Relaxed structures: SnSiO4

In SnSiO4, every O atom was replaced by S or Se. Each began in the structure of SnSiO4, and the atoms and the lattice relaxed within its symmetry.

SnSiO4 (P-3m1), unstable to distortion according to a learned potential, relaxed in LDA (VASP):
{"group": "P-3m1", "cell": {"a": 5.517, "c": 9.824}, "sites": [["O", "2d", "1/3", "2/3", 0.21], ["O", "3e", 0, 0.5, 0], ["O", "3f", 0, 0.5, 0.5], ["Si", "2d", "1/3", "2/3", 0.0466], ["Sn", "2d", "1/3", "2/3", 0.4027]]}
